Relaxed structures: YAl2Ga6

In YAl2Ga6, every Al atom was replaced by Zn or In. Each began in the structure of YAl2Ga6, and the atoms and the lattice relaxed within its symmetry.

YAl2Ga6 (P6/mmm), unstable to distortion according to a learned potential, relaxed in PBEsol (GPAW):
{"group": "P6/mmm", "cell": {"a": 7.894, "c": 3.03}, "sites": [["Al", "2c", "1/3", "2/3", 0], ["Ga", "6k", 0, 0.3401, 0.5], ["Y", "1a", 0, 0, 0]]}

YAl2Ga6 (P6/mmm), unstable to distortion according to a learned potential, relaxed in r2SCAN (VASP):
{"group": "P6/mmm", "cell": {"a": 7.838, "c": 3.081}, "sites": [["Al", "2c", "1/3", "2/3", 0], ["Ga", "6k", 0, 0.3414, 0.5], ["Y", "1a", 0, 0, 0]]}

YZn2Ga6 (P6/mmm), unstable to distortion according to a learned potential, relaxed in r2SCAN (VASP):
{"group": "P6/mmm", "cell": {"a": 7.683, "c": 3.239}, "sites": [["Ga", "6k", 0, 0.3407, 0.5], ["Y", "1a", 0, 0, 0], ["Zn", "2c", "1/3", "2/3", 0]]}

YZn2Ga6 (P6/mmm), held on the lattice of YAl2Ga6, relaxed in PBEsol (GPAW):
{"group": "P6/mmm", "cell": {"a": 7.894, "c": 3.031}, "sites": [["Ga", "6k", 0, 0.3409, 0.5], ["Y", "1a", 0, 0, 0], ["Zn", "2c", "1/3", "2/3", 0]]}

YZn2Ga6 (P6/mmm), held on the lattice of YAl2Ga6, relaxed in r2SCAN (VASP):
{"group": "P6/mmm", "cell": {"a": 7.84, "c": 3.079}, "sites": [["Ga", "6k", 0, 0.3414, 0.5], ["Y", "1a", 0, 0, 0], ["Zn", "2c", "1/3", "2/3", 0]]}
